Relaxed structures: Mg3Y3Zn2Al

In Mg3Y3Zn2Al, every Y atom was replaced by Sc or La. Each began in the structure of Mg3Y3Zn2Al, and the atoms and the lattice relaxed within its symmetry.

Mg3Y3Zn2Al (P-62m), relaxed in LDA (GPAW):
{"group": "P-62m", "cell": {"a": 7.463, "c": 4.023}, "sites": [["Al", "1a", 0, 0, 0], ["Mg", "3g", 0, 0.2536, 0.5], ["Y", "3f", 0, 0.5842, 0], ["Zn", "2d", "1/3", "2/3", 0.5]]}

Mg3Y3Zn2Al (P-62m), relaxed in MS0 (VASP):
{"group": "P-62m", "cell": {"a": 7.63, "c": 4.118}, "sites": [["Al", "1a", 0, 0, 0], ["Mg", "3g", 0, 0.2521, 0.5], ["Y", "3f", 0, 0.5851, 0], ["Zn", "2d", "1/3", "2/3", 0.5]]}

Mg3Y3Zn2Al (P-62m), relaxed in SCAN (GPAW):
{"group": "P-62m", "cell": {"a": 7.571, "c": 4.15}, "sites": [["Al", "1a", 0, 0, 0], ["Mg", "3g", 0, 0.251, 0.5], ["Y", "3f", 0, 0.5831, 0], ["Zn", "2d", "1/3", "2/3", 0.5]]}

Mg3Y3Zn2Al (P-62m), relaxed in HSE06 (our DFT code):
{"group": "P-62m", "cell": {"a": 7.696, "c": 4.098}, "sites": [["Al", "1a", 0, 0, 0], ["Mg", "3g", 0, 0.2512, 0.5], ["Y", "3f", 0, 0.5855, 0], ["Zn", "2d", "1/3", "2/3", 0.5]]}

Mg3Y3Zn2Al (P-62m), relaxed in HSEsol (our DFT code):
{"group": "P-62m", "cell": {"a": 7.632, "c": 4.059}, "sites": [["Al", "1a", 0, 0, 0], ["Mg", "3g", 0, 0.2523, 0.5], ["Y", "3f", 0, 0.585, 0], ["Zn", "2d", "1/3", "2/3", 0.5]]}

Mg3Y3Zn2Al (P-62m), relaxed in AM05 (SIESTA) (doubtful: it relaxed to a cell whose proportions differ from the given one's by over 8%):
{"group": "P-62m", "cell": {"a": 7.209, "c": 4.457}, "sites": [["Al", "1a", 0, 0, 0], ["Mg", "3g", 0, 0.2456, 0.5], ["Y", "3f", 0, 0.5732, 0], ["Zn", "2d", "1/3", "2/3", 0.5]]}

Mg3Sc3Zn2Al (P-62m), relaxed in PBEsol (our DFT code):
{"group": "P-62m", "cell": {"a": 7.779, "c": 3.367}, "sites": [["Al", "1a", 0, 0, 0], ["Mg", "3g", 0, 0.2829, 0.5], ["Sc", "3f", 0, 0.6126, 0], ["Zn", "2d", "1/3", "2/3", 0.5]]}

Mg3Sc3Zn2Al (P-62m), relaxed in LDA (GPAW):
{"group": "P-62m", "cell": {"a": 7.671, "c": 3.319}, "sites": [["Al", "1a", 0, 0, 0], ["Mg", "3g", 0, 0.2834, 0.5], ["Sc", "3f", 0, 0.6121, 0], ["Zn", "2d", "1/3", "2/3", 0.5]]}

Mg3Sc3Zn2Al (P-62m), relaxed in MS0 (VASP):
{"group": "P-62m", "cell": {"a": 7.821, "c": 3.425}, "sites": [["Al", "1a", 0, 0, 0], ["Mg", "3g", 0, 0.2809, 0.5], ["Sc", "3f", 0, 0.612, 0], ["Zn", "2d", "1/3", "2/3", 0.5]]}

Mg3Sc3Zn2Al (P-62m), relaxed in SCAN (GPAW):
{"group": "P-62m", "cell": {"a": 7.725, "c": 3.477}, "sites": [["Al", "1a", 0, 0, 0], ["Mg", "3g", 0, 0.2786, 0.5], ["Sc", "3f", 0, 0.6081, 0], ["Zn", "2d", "1/3", "2/3", 0.5]]}

Mg3Sc3Zn2Al (P-62m), relaxed in HSE06 (our DFT code):
{"group": "P-62m", "cell": {"a": 7.823, "c": 3.455}, "sites": [["Al", "1a", 0, 0, 0], ["Mg", "3g", 0, 0.279, 0.5], ["Sc", "3f", 0, 0.6117, 0], ["Zn", "2d", "1/3", "2/3", 0.5]]}

Mg3Sc3Zn2Al (P-62m), relaxed in HSEsol (our DFT code):
{"group": "P-62m", "cell": {"a": 7.758, "c": 3.423}, "sites": [["Al", "1a", 0, 0, 0], ["Mg", "3g", 0, 0.2797, 0.5], ["Sc", "3f", 0, 0.6111, 0], ["Zn", "2d", "1/3", "2/3", 0.5]]}

Mg3La3Zn2Al (P-62m), relaxed in PBEsol (our DFT code):
{"group": "P-62m", "cell": {"a": 7.405, "c": 4.676}, "sites": [["Al", "1a", 0, 0, 0], ["La", "3f", 0, 0.5677, 0], ["Mg", "3g", 0, 0.2411, 0.5], ["Zn", "2d", "1/3", "2/3", 0.5]]}

Mg3La3Zn2Al (P-62m), relaxed in MS0 (VASP):
{"group": "P-62m", "cell": {"a": 7.459, "c": 4.701}, "sites": [["Al", "1a", 0, 0, 0], ["La", "3f", 0, 0.5695, 0], ["Mg", "3g", 0, 0.2408, 0.5], ["Zn", "2d", "1/3", "2/3", 0.5]]}

Mg3La3Zn2Al (P-62m), relaxed in HSE06 (our DFT code):
{"group": "P-62m", "cell": {"a": 7.576, "c": 4.719}, "sites": [["Al", "1a", 0, 0, 0], ["La", "3f", 0, 0.5714, 0], ["Mg", "3g", 0, 0.2388, 0.5], ["Zn", "2d", "1/3", "2/3", 0.5]]}

Mg3La3Zn2Al (P-62m), relaxed in HSEsol (our DFT code):
{"group": "P-62m", "cell": {"a": 7.482, "c": 4.689}, "sites": [["Al", "1a", 0, 0, 0], ["La", "3f", 0, 0.5698, 0], ["Mg", "3g", 0, 0.2398, 0.5], ["Zn", "2d", "1/3", "2/3", 0.5]]}

Mg3La3Zn2Al (P-62m), relaxed in AM05 (SIESTA):
{"group": "P-62m", "cell": {"a": 7.432, "c": 4.66}, "sites": [["Al", "1a", 0, 0, 0], ["La", "3f", 0, 0.5692, 0], ["Mg", "3g", 0, 0.2411, 0.5], ["Zn", "2d", "1/3", "2/3", 0.5]]}

Mg3Sc3Zn2Al (P-62m), held on the lattice of Mg3Y3Zn2Al, relaxed in r2SCAN (our DFT code):
{"group": "P-62m", "cell": {"a": 7.639, "c": 4.11}, "sites": [["Al", "1a", 0, 0, 0], ["Mg", "3g", 0, 0.258, 0.5], ["Sc", "3f", 0, 0.5878, 0], ["Zn", "2d", "1/3", "2/3", 0.5]]}

Mg3Sc3Zn2Al (P-62m), held on the lattice of Mg3Y3Zn2Al, relaxed in PBEsol (our DFT code):
{"group": "P-62m", "cell": {"a": 7.577, "c": 4.063}, "sites": [["Al", "1a", 0, 0, 0], ["Mg", "3g", 0, 0.2604, 0.5], ["Sc", "3f", 0, 0.5886, 0], ["Zn", "2d", "1/3", "2/3", 0.5]]}

Mg3Sc3Zn2Al (P-62m), held on the lattice of Mg3Y3Zn2Al, relaxed in LDA (GPAW):
{"group": "P-62m", "cell": {"a": 7.463, "c": 4.023}, "sites": [["Al", "1a", 0, 0, 0], ["Mg", "3g", 0, 0.261, 0.5], ["Sc", "3f", 0, 0.5873, 0], ["Zn", "2d", "1/3", "2/3", 0.5]]}

Mg3Sc3Zn2Al (P-62m), held on the lattice of Mg3Y3Zn2Al, relaxed in MS0 (VASP):
{"group": "P-62m", "cell": {"a": 7.632, "c": 4.117}, "sites": [["Al", "1a", 0, 0, 0], ["Mg", "3g", 0, 0.2588, 0.5], ["Sc", "3f", 0, 0.5901, 0], ["Zn", "2d", "1/3", "2/3", 0.5]]}

Mg3Sc3Zn2Al (P-62m), held on the lattice of Mg3Y3Zn2Al, relaxed in SCAN (GPAW):
{"group": "P-62m", "cell": {"a": 7.575, "c": 4.145}, "sites": [["Al", "1a", 0, 0, 0], ["Mg", "3g", 0, 0.2582, 0.5], ["Sc", "3f", 0, 0.5866, 0], ["Zn", "2d", "1/3", "2/3", 0.5]]}

Mg3Sc3Zn2Al (P-62m), held on the lattice of Mg3Y3Zn2Al, relaxed in HSE06 (our DFT code):
{"group": "P-62m", "cell": {"a": 7.695, "c": 4.098}, "sites": [["Al", "1a", 0, 0, 0], ["Mg", "3g", 0, 0.258, 0.5], ["Sc", "3f", 0, 0.59, 0], ["Zn", "2d", "1/3", "2/3", 0.5]]}

Mg3Sc3Zn2Al (P-62m), held on the lattice of Mg3Y3Zn2Al, relaxed in HSEsol (our DFT code):
{"group": "P-62m", "cell": {"a": 7.633, "c": 4.059}, "sites": [["Al", "1a", 0, 0, 0], ["Mg", "3g", 0, 0.2591, 0.5], ["Sc", "3f", 0, 0.5891, 0], ["Zn", "2d", "1/3", "2/3", 0.5]]}

Mg3Sc3Zn2Al (P-62m), held on the lattice of Mg3Y3Zn2Al, relaxed in AM05 (SIESTA) (doubtful: it relaxed to a cell whose proportions differ from the given one's by over 8%):
{"group": "P-62m", "cell": {"a": 7.209, "c": 4.457}, "sites": [["Al", "1a", 0, 0, 0], ["Mg", "3g", 0, 0.2492, 0.5], ["Sc", "3f", 0, 0.5712, 0], ["Zn", "2d", "1/3", "2/3", 0.5]]}
